Relaxed structures: BaCO3

In BaCO3, every Ba atom was replaced by Ca or Sr. Each began in the structure of BaCO3, and the atoms and the lattice relaxed within its symmetry.

BaCO3 (C2/m), relaxed in HSE06 (our DFT code):
{"group": "C2/m", "cell": {"a": 7.421, "b": 5.295, "c": 8.836, "beta": 114.31}, "sites": [["Ba", "2a", 0, 0, 0], ["Ba", "2c", 0, 0, 0.5], ["C", "4i", 0.0412, 0.5, 0.7333], ["O", "4i", 0.1133, 0.5, 0.402], ["O", "8j", 0.122, 0.2903, 0.8014]]}

BaCO3 (C2/m), relaxed in PBEsol (our DFT code):
{"group": "C2/m", "cell": {"a": 7.327, "b": 5.248, "c": 8.707, "beta": 113.73}, "sites": [["Ba", "2a", 0, 0, 0], ["Ba", "2c", 0, 0, 0.5], ["C", "4i", 0.0435, 0.5, 0.7327], ["O", "4i", 0.1138, 0.5, 0.404], ["O", "8j", 0.1259, 0.2867, 0.8014]]}

BaCO3 (C2/m), relaxed in r2SCAN (our DFT code):
{"group": "C2/m", "cell": {"a": 7.396, "b": 5.282, "c": 8.776, "beta": 113.73}, "sites": [["Ba", "2a", 0, 0, 0], ["Ba", "2c", 0, 0, 0.5], ["C", "4i", 0.0436, 0.5, 0.7328], ["O", "4i", 0.1125, 0.5, 0.4017], ["O", "8j", 0.1252, 0.2887, 0.8007]]}

BaCO3 (C2/m), relaxed in r2SCAN+D3(BJ) (VASP):
{"group": "C2/m", "cell": {"a": 7.348, "b": 5.269, "c": 8.71, "beta": 113.32}, "sites": [["Ba", "2a", 0, 0, 0], ["Ba", "2c", 0, 0, 0.5], ["C", "4i", 0.0447, 0.5, 0.7327], ["O", "4i", 0.1129, 0.5, 0.402], ["O", "8j", 0.1271, 0.2874, 0.8006]]}

BaCO3 (C2/m), relaxed in HISS+SOC (our DFT code):
{"group": "C2/m", "cell": {"a": 7.394, "b": 5.271, "c": 8.787, "beta": 114.21}, "sites": [["Ba", "2a", 0, 0, 0], ["Ba", "2c", 0, 0, 0.5], ["C", "4i", 0.0416, 0.5, 0.7328], ["O", "4i", 0.1126, 0.5, 0.4021], ["O", "8j", 0.1221, 0.2906, 0.8009]]}

CaCO3 (C2/m), unstable to distortion according to a learned potential, relaxed in HSE06 (our DFT code):
{"group": "C2/m", "cell": {"a": 6.618, "b": 5.021, "c": 7.819, "beta": 112.38}, "sites": [["C", "4i", 0.0325, 0.5, 0.731], ["Ca", "2a", 0, 0, 0], ["Ca", "2c", 0, 0, 0.5], ["O", "4i", 0.1369, 0.5, 0.4155], ["O", "8j", 0.1228, 0.2794, 0.8041]]}

CaCO3 (C2/m), unstable to distortion according to a learned potential, relaxed in PBEsol (our DFT code):
{"group": "C2/m", "cell": {"a": 6.553, "b": 4.988, "c": 7.733, "beta": 112.09}, "sites": [["C", "4i", 0.0362, 0.5, 0.7306], ["Ca", "2a", 0, 0, 0], ["Ca", "2c", 0, 0, 0.5], ["O", "4i", 0.1368, 0.5, 0.4168], ["O", "8j", 0.1288, 0.2763, 0.8041]]}

CaCO3 (C2/m), unstable to distortion according to a learned potential, relaxed in r2SCAN (our DFT code):
{"group": "C2/m", "cell": {"a": 6.583, "b": 4.998, "c": 7.767, "beta": 112.2}, "sites": [["C", "4i", 0.0358, 0.5, 0.7305], ["Ca", "2a", 0, 0, 0], ["Ca", "2c", 0, 0, 0.5], ["O", "4i", 0.136, 0.5, 0.416], ["O", "8j", 0.1277, 0.2773, 0.8036]]}

CaCO3 (C2/m), unstable to distortion according to a learned potential, relaxed in r2SCAN+D3(BJ) (VASP):
{"group": "C2/m", "cell": {"a": 6.567, "b": 4.986, "c": 7.732, "beta": 112.05}, "sites": [["C", "4i", 0.0373, 0.5, 0.7303], ["Ca", "2a", 0, 0, 0], ["Ca", "2c", 0, 0, 0.5], ["O", "4i", 0.1356, 0.5, 0.4167], ["O", "8j", 0.1299, 0.276, 0.8036]]}

CaCO3 (C2/m), unstable to distortion according to a learned potential, relaxed in HISS+SOC (our DFT code):
{"group": "C2/m", "cell": {"a": 6.595, "b": 5.0, "c": 7.764, "beta": 112.34}, "sites": [["C", "4i", 0.033, 0.5, 0.7303], ["Ca", "2a", 0, 0, 0], ["Ca", "2c", 0, 0, 0.5], ["O", "4i", 0.1366, 0.5, 0.4159], ["O", "8j", 0.1231, 0.2798, 0.8034]]}

SrCO3 (C2/m), unstable to distortion according to a learned potential, relaxed in HSE06 (our DFT code):
{"group": "C2/m", "cell": {"a": 6.977, "b": 5.131, "c": 8.293, "beta": 113.35}, "sites": [["C", "4i", 0.0392, 0.5, 0.732], ["O", "4i", 0.1238, 0.5, 0.4087], ["O", "8j", 0.1253, 0.2839, 0.8026], ["Sr", "2a", 0, 0, 0], ["Sr", "2c", 0, 0, 0.5]]}

SrCO3 (C2/m), unstable to distortion according to a learned potential, relaxed in PBEsol (our DFT code):
{"group": "C2/m", "cell": {"a": 6.906, "b": 5.094, "c": 8.189, "beta": 112.88}, "sites": [["C", "4i", 0.0419, 0.5, 0.7314], ["O", "4i", 0.124, 0.5, 0.4104], ["O", "8j", 0.1298, 0.2806, 0.8025], ["Sr", "2a", 0, 0, 0], ["Sr", "2c", 0, 0, 0.5]]}

SrCO3 (C2/m), unstable to distortion according to a learned potential, relaxed in r2SCAN (our DFT code):
{"group": "C2/m", "cell": {"a": 6.947, "b": 5.112, "c": 8.234, "beta": 112.92}, "sites": [["C", "4i", 0.0418, 0.5, 0.7314], ["O", "4i", 0.1229, 0.5, 0.409], ["O", "8j", 0.1289, 0.282, 0.8019], ["Sr", "2a", 0, 0, 0], ["Sr", "2c", 0, 0, 0.5]]}

SrCO3 (C2/m), unstable to distortion according to a learned potential, relaxed in r2SCAN+D3(BJ) (VASP):
{"group": "C2/m", "cell": {"a": 6.925, "b": 5.104, "c": 8.19, "beta": 112.64}, "sites": [["C", "4i", 0.0429, 0.5, 0.7314], ["O", "4i", 0.123, 0.5, 0.4092], ["O", "8j", 0.1308, 0.2809, 0.8019], ["Sr", "2a", 0, 0, 0], ["Sr", "2c", 0, 0, 0.5]]}

SrCO3 (C2/m), unstable to distortion according to a learned potential, relaxed in HISS+SOC (our DFT code):
{"group": "C2/m", "cell": {"a": 6.948, "b": 5.106, "c": 8.234, "beta": 113.29}, "sites": [["C", "4i", 0.0398, 0.5, 0.7313], ["O", "4i", 0.1233, 0.5, 0.409], ["O", "8j", 0.1257, 0.2842, 0.802], ["Sr", "2a", 0, 0, 0], ["Sr", "2c", 0, 0, 0.5]]}

SrCO3 (C2/m), held on the lattice of BaCO3, relaxed in HSE06 (our DFT code):
{"group": "C2/m", "cell": {"a": 7.42, "b": 5.295, "c": 8.837, "beta": 114.29}, "sites": [["C", "4i", 0.0234, 0.5, 0.7349], ["O", "4i", 0.1279, 0.5, 0.4038], ["O", "8j", 0.1026, 0.2896, 0.8041], ["Sr", "2a", 0, 0, 0], ["Sr", "2c", 0, 0, 0.5]]}

SrCO3 (C2/m), held on the lattice of BaCO3, relaxed in PBEsol (our DFT code):
{"group": "C2/m", "cell": {"a": 7.327, "b": 5.248, "c": 8.707, "beta": 113.73}, "sites": [["C", "4i", 0.0273, 0.5, 0.7335], ["O", "4i", 0.1271, 0.5, 0.4064], ["O", "8j", 0.1083, 0.286, 0.8034], ["Sr", "2a", 0, 0, 0], ["Sr", "2c", 0, 0, 0.5]]}

SrCO3 (C2/m), held on the lattice of BaCO3, relaxed in r2SCAN (our DFT code):
{"group": "C2/m", "cell": {"a": 7.395, "b": 5.282, "c": 8.776, "beta": 113.73}, "sites": [["C", "4i", 0.0265, 0.5, 0.7335], ["O", "4i", 0.1261, 0.5, 0.4048], ["O", "8j", 0.1066, 0.2879, 0.8026], ["Sr", "2a", 0, 0, 0], ["Sr", "2c", 0, 0, 0.5]]}

SrCO3 (C2/m), held on the lattice of BaCO3, relaxed in r2SCAN+D3(BJ) (VASP):
{"group": "C2/m", "cell": {"a": 7.348, "b": 5.269, "c": 8.71, "beta": 113.32}, "sites": [["C", "4i", 0.0283, 0.5, 0.733], ["O", "4i", 0.1257, 0.5, 0.4055], ["O", "8j", 0.1092, 0.2867, 0.8023], ["Sr", "2a", 0, 0, 0], ["Sr", "2c", 0, 0, 0.5]]}

SrCO3 (C2/m), held on the lattice of BaCO3, relaxed in HISS+SOC (our DFT code):
{"group": "C2/m", "cell": {"a": 7.394, "b": 5.271, "c": 8.786, "beta": 114.21}, "sites": [["C", "4i", 0.0237, 0.5, 0.7343], ["O", "4i", 0.1273, 0.5, 0.404], ["O", "8j", 0.1026, 0.2899, 0.8034], ["Sr", "2a", 0, 0, 0], ["Sr", "2c", 0, 0, 0.5]]}
